Relaxed structures: MgCdZn8Se10

Biaxial strain was applied to MgCdZn8Se10 in the (10-10) plane. Positive strain is tensile. Indices refer to the conventional cell of the ordered crystal (P3m1). The atoms and the rest of the lattice relaxed, so that the only stress is the imposed one.

MgCdZn8Se10 (P3m1), relaxed in r2SCAN (VASP):
{"group": "P3m1", "cell": {"a": 4.047, "c": 33.368}, "sites": [["Cd", "1b", "1/3", "2/3", 0.0712], ["Mg", "1b", "1/3", "2/3", 0.2798], ["Se", "1a", 0, 0, 0.105], ["Se", "1a", 0, 0, 0.3078], ["Se", "1a", 0, 0, 0.5031], ["Se", "1a", 0, 0, 0.6988], ["Se", "1a", 0, 0, 0.8942], ["Se", "1b", "1/3", "2/3", 0.2026], ["Se", "1b", "1/3", "2/3", 0.4053], ["Se", "1b", "1/3", "2/3", 0.601], ["Se", "1b", "1/3", "2/3", 0.7966], ["Se", "1b", "1/3", "2/3", 0.992], ["Zn", "1a", 0, 0, 0.1783], ["Zn", "1a", 0, 0, 0.3812], ["Zn", "1a", 0, 0, 0.5768], ["Zn", "1a", 0, 0, 0.7725], ["Zn", "1a", 0, 0, 0.9679], ["Zn", "1b", "1/3", "2/3", 0.4789], ["Zn", "1b", "1/3", "2/3", 0.6747], ["Zn", "1b", "1/3", "2/3", 0.8703]]}

MgCdZn8Se10 (P3m1), relaxed in PBEsol (GPAW):
{"group": "P3m1", "cell": {"a": 4.023, "c": 33.19}, "sites": [["Cd", "1b", "1/3", "2/3", 0.0708], ["Mg", "1b", "1/3", "2/3", 0.2793], ["Se", "1a", 0, 0, 0.1041], ["Se", "1a", 0, 0, 0.3083], ["Se", "1a", 0, 0, 0.5035], ["Se", "1a", 0, 0, 0.6989], ["Se", "1a", 0, 0, 0.8943], ["Se", "1b", "1/3", "2/3", 0.2016], ["Se", "1b", "1/3", "2/3", 0.4058], ["Se", "1b", "1/3", "2/3", 0.6012], ["Se", "1b", "1/3", "2/3", 0.7966], ["Se", "1b", "1/3", "2/3", 0.9921], ["Zn", "1a", 0, 0, 0.1774], ["Zn", "1a", 0, 0, 0.3817], ["Zn", "1a", 0, 0, 0.5771], ["Zn", "1a", 0, 0, 0.7726], ["Zn", "1a", 0, 0, 0.968], ["Zn", "1b", "1/3", "2/3", 0.4794], ["Zn", "1b", "1/3", "2/3", 0.6749], ["Zn", "1b", "1/3", "2/3", 0.8703]]}

MgCdZn8Se10 (P3m1), -1.5% biaxial strain in the (10-10) plane, relaxed in r2SCAN (VASP):
{"group": "Cm", "cell": {"a": 7.103, "b": 3.986, "c": 32.87, "beta": 90.03}, "sites": [["Cd", "2a", 0.3316, 0, 0.9286], ["Mg", "2a", 0.3326, 0, 0.7202], ["Se", "2a", 0.0032, 0, 0.8952], ["Se", "2a", 0.0035, 0, 0.6927], ["Se", "2a", 0.0038, 0, 0.106], ["Se", "2a", 0.0039, 0, 0.3014], ["Se", "2a", 0.0047, 0, 0.4971], ["Se", "2a", 0.3291, 0, 0.0083], ["Se", "2a", 0.3293, 0, 0.7977], ["Se", "2a", 0.3294, 0, 0.2037], ["Se", "2a", 0.3299, 0, 0.3992], ["Se", "2a", 0.3301, 0, 0.595], ["Zn", "2a", 0.0002, 0, 0.4228], ["Zn", "2a", 0.0004, 0, 0.6187], ["Zn", "2a", 0.3339, 0, 0.1295], ["Zn", "2a", 0.334, 0, 0.325], ["Zn", "2a", 0.3349, 0, 0.5207], ["Zn", "2a", 0.4994, 0.5, 0.0318], ["Zn", "2a", 0.4997, 0.5, 0.2272], ["Zn", "2a", 0.4997, 0.5, 0.8214]]}

MgCdZn8Se10 (P3m1), -1.5% biaxial strain in the (10-10) plane, relaxed in PBEsol (GPAW):
{"group": "Cm", "cell": {"a": 7.065, "b": 3.963, "c": 32.691, "beta": 90.01}, "sites": [["Cd", "2a", 0.3338, 0, 0.9289], ["Mg", "2a", 0.3345, 0, 0.7205], ["Se", "2a", 0.0045, 0, 0.4969], ["Se", "2a", 0.0045, 0, 0.3014], ["Se", "2a", 0.0046, 0, 0.1059], ["Se", "2a", 0.0052, 0, 0.896], ["Se", "2a", 0.0055, 0, 0.6921], ["Se", "2a", 0.3282, 0, 0.7986], ["Se", "2a", 0.3287, 0, 0.0082], ["Se", "2a", 0.3288, 0, 0.5946], ["Se", "2a", 0.3288, 0, 0.3991], ["Se", "2a", 0.329, 0, 0.2036], ["Zn", "2a", 0.3344, 0, 0.5204], ["Zn", "2a", 0.3344, 0, 0.3249], ["Zn", "2a", 0.3345, 0, 0.1294], ["Zn", "2a", 0.4983, 0.5, 0.8221], ["Zn", "2a", 0.4988, 0.5, 0.0316], ["Zn", "2a", 0.4989, 0.5, 0.6181], ["Zn", "2a", 0.499, 0.5, 0.4227], ["Zn", "2a", 0.4991, 0.5, 0.2271]]}

MgCdZn8Se10 (P3m1), +1.5% biaxial strain in the (10-10) plane, relaxed in r2SCAN (VASP):
{"group": "Cm", "cell": {"a": 6.921, "b": 4.108, "c": 33.871, "beta": 90.03}, "sites": [["Cd", "2a", 0.1622, 0.5, 0.929], ["Mg", "2a", 0.1647, 0.5, 0.7204], ["Se", "2a", 0.0004, 0, 0.8951], ["Se", "2a", 0.0023, 0, 0.6918], ["Se", "2a", 0.0051, 0, 0.3011], ["Se", "2a", 0.0054, 0, 0.1055], ["Se", "2a", 0.0055, 0, 0.4965], ["Se", "2a", 0.1585, 0.5, 0.7974], ["Se", "2a", 0.1636, 0.5, 0.0078], ["Se", "2a", 0.1643, 0.5, 0.2033], ["Se", "2a", 0.1644, 0.5, 0.3988], ["Se", "2a", 0.1645, 0.5, 0.5943], ["Zn", "2a", 0.0006, 0, 0.0323], ["Zn", "2a", 0.001, 0, 0.2279], ["Zn", "2a", 0.0011, 0, 0.4232], ["Zn", "2a", 0.0014, 0, 0.6188], ["Zn", "2a", 0.1686, 0.5, 0.3256], ["Zn", "2a", 0.1691, 0.5, 0.1301], ["Zn", "2a", 0.1691, 0.5, 0.521], ["Zn", "2a", 0.495, 0.5, 0.8223]]}

MgCdZn8Se10 (P3m1), +1.5% biaxial strain in the (10-10) plane, relaxed in PBEsol (GPAW):
{"group": "Cm", "cell": {"a": 6.877, "b": 4.083, "c": 33.687, "beta": 90.01}, "sites": [["Cd", "2a", 0.1666, 0.5, 0.9294], ["Mg", "2a", 0.1672, 0.5, 0.7209], ["Se", "2a", 0.0041, 0, 0.4962], ["Se", "2a", 0.0042, 0, 0.3008], ["Se", "2a", 0.0042, 0, 0.1055], ["Se", "2a", 0.0048, 0, 0.8959], ["Se", "2a", 0.0049, 0, 0.6913], ["Se", "2a", 0.1621, 0.5, 0.7984], ["Se", "2a", 0.1625, 0.5, 0.3985], ["Se", "2a", 0.1626, 0.5, 0.5939], ["Se", "2a", 0.1626, 0.5, 0.0077], ["Se", "2a", 0.1626, 0.5, 0.2031], ["Zn", "2a", 0.1675, 0.5, 0.5207], ["Zn", "2a", 0.1675, 0.5, 0.3254], ["Zn", "2a", 0.1675, 0.5, 0.13], ["Zn", "2a", 0.4988, 0.5, 0.8231], ["Zn", "2a", 0.4992, 0.5, 0.423], ["Zn", "2a", 0.4992, 0.5, 0.0323], ["Zn", "2a", 0.4993, 0.5, 0.6184], ["Zn", "2a", 0.4993, 0.5, 0.2277]]}

MgCdZn8Se10 (P3m1), +3% biaxial strain in the (10-10) plane, relaxed in r2SCAN (VASP):
{"group": "Cm", "cell": {"a": 6.839, "b": 4.168, "c": 34.371, "beta": 90.02}, "sites": [["Cd", "2a", 0.1655, 0.5, 0.929], ["Mg", "2a", 0.1668, 0.5, 0.7205], ["Se", "2a", 0.0082, 0, 0.4963], ["Se", "2a", 0.0083, 0, 0.1053], ["Se", "2a", 0.0083, 0, 0.8949], ["Se", "2a", 0.0085, 0, 0.301], ["Se", "2a", 0.0086, 0, 0.6916], ["Se", "2a", 0.1568, 0.5, 0.7973], ["Se", "2a", 0.1585, 0.5, 0.0075], ["Se", "2a", 0.1587, 0.5, 0.3987], ["Se", "2a", 0.16, 0.5, 0.594], ["Se", "2a", 0.1604, 0.5, 0.2031], ["Zn", "2a", 0.1688, 0.5, 0.5212], ["Zn", "2a", 0.169, 0.5, 0.1302], ["Zn", "2a", 0.1691, 0.5, 0.326], ["Zn", "2a", 0.4959, 0.5, 0.8225], ["Zn", "2a", 0.4979, 0.5, 0.0324], ["Zn", "2a", 0.498, 0.5, 0.4235], ["Zn", "2a", 0.4996, 0.5, 0.619], ["Zn", "2a", 0.4999, 0.5, 0.2281]]}

MgCdZn8Se10 (P3m1), +3% biaxial strain in the (10-10) plane, relaxed in PBEsol (GPAW):
{"group": "Cm", "cell": {"a": 6.793, "b": 4.144, "c": 34.185, "beta": 90.01}, "sites": [["Cd", "2a", 0.1663, 0.5, 0.9296], ["Mg", "2a", 0.167, 0.5, 0.7209], ["Se", "2a", 0.0078, 0, 0.496], ["Se", "2a", 0.0079, 0, 0.3006], ["Se", "2a", 0.008, 0, 0.1053], ["Se", "2a", 0.009, 0, 0.691], ["Se", "2a", 0.0092, 0, 0.8959], ["Se", "2a", 0.1583, 0.5, 0.7983], ["Se", "2a", 0.1588, 0.5, 0.3983], ["Se", "2a", 0.1589, 0.5, 0.5936], ["Se", "2a", 0.1589, 0.5, 0.203], ["Se", "2a", 0.1591, 0.5, 0.0076], ["Zn", "2a", 0.168, 0.5, 0.5209], ["Zn", "2a", 0.168, 0.5, 0.3255], ["Zn", "2a", 0.1682, 0.5, 0.1302], ["Zn", "2a", 0.4981, 0.5, 0.8235], ["Zn", "2a", 0.4987, 0.5, 0.4232], ["Zn", "2a", 0.4987, 0.5, 0.6185], ["Zn", "2a", 0.4988, 0.5, 0.2279], ["Zn", "2a", 0.4989, 0.5, 0.0325]]}

MgCdZn8Se10 (P3m1), +3% biaxial strain in the (10-10) plane, other dimensions held, relaxed in r2SCAN (VASP):
{"group": "Cm", "cell": {"a": 7.009, "b": 4.168, "c": 34.371, "beta": 90.0}, "sites": [["Cd", "2a", 0.1674, 0.5, 0.0714], ["Mg", "2a", 0.1676, 0.5, 0.2797], ["Se", "2a", 0.0034, 0, 0.8946], ["Se", "2a", 0.0039, 0, 0.5035], ["Se", "2a", 0.0042, 0, 0.6988], ["Se", "2a", 0.0051, 0, 0.3081], ["Se", "2a", 0.0056, 0, 0.1047], ["Se", "2a", 0.1622, 0.5, 0.7967], ["Se", "2a", 0.1627, 0.5, 0.9924], ["Se", "2a", 0.1627, 0.5, 0.4057], ["Se", "2a", 0.1629, 0.5, 0.6011], ["Se", "2a", 0.163, 0.5, 0.2024], ["Zn", "2a", 0.167, 0.5, 0.87], ["Zn", "2a", 0.1675, 0.5, 0.479], ["Zn", "2a", 0.168, 0.5, 0.6743], ["Zn", "2a", 0.4982, 0.5, 0.7721], ["Zn", "2a", 0.4987, 0.5, 0.9679], ["Zn", "2a", 0.4987, 0.5, 0.3811], ["Zn", "2a", 0.499, 0.5, 0.1775], ["Zn", "2a", 0.499, 0.5, 0.5768]]}

MgCdZn8Se10 (P3m1), +3% biaxial strain in the (10-10) plane, other dimensions held, relaxed in PBEsol (GPAW):
{"group": "Cm", "cell": {"a": 6.968, "b": 4.144, "c": 34.185, "beta": 90.0}, "sites": [["Cd", "2a", 0.1664, 0.5, 0.0709], ["Mg", "2a", 0.1668, 0.5, 0.2793], ["Se", "2a", 0.004, 0, 0.6992], ["Se", "2a", 0.004, 0, 0.5038], ["Se", "2a", 0.004, 0, 0.8946], ["Se", "2a", 0.0045, 0, 0.3087], ["Se", "2a", 0.0046, 0, 0.1038], ["Se", "2a", 0.1627, 0.5, 0.2014], ["Se", "2a", 0.1627, 0.5, 0.6015], ["Se", "2a", 0.1628, 0.5, 0.7969], ["Se", "2a", 0.1628, 0.5, 0.9924], ["Se", "2a", 0.1628, 0.5, 0.4061], ["Zn", "2a", 0.1676, 0.5, 0.6747], ["Zn", "2a", 0.1676, 0.5, 0.4793], ["Zn", "2a", 0.1676, 0.5, 0.8701], ["Zn", "2a", 0.499, 0.5, 0.1766], ["Zn", "2a", 0.4991, 0.5, 0.577], ["Zn", "2a", 0.4992, 0.5, 0.9678], ["Zn", "2a", 0.4992, 0.5, 0.7724], ["Zn", "2a", 0.4992, 0.5, 0.3816]]}
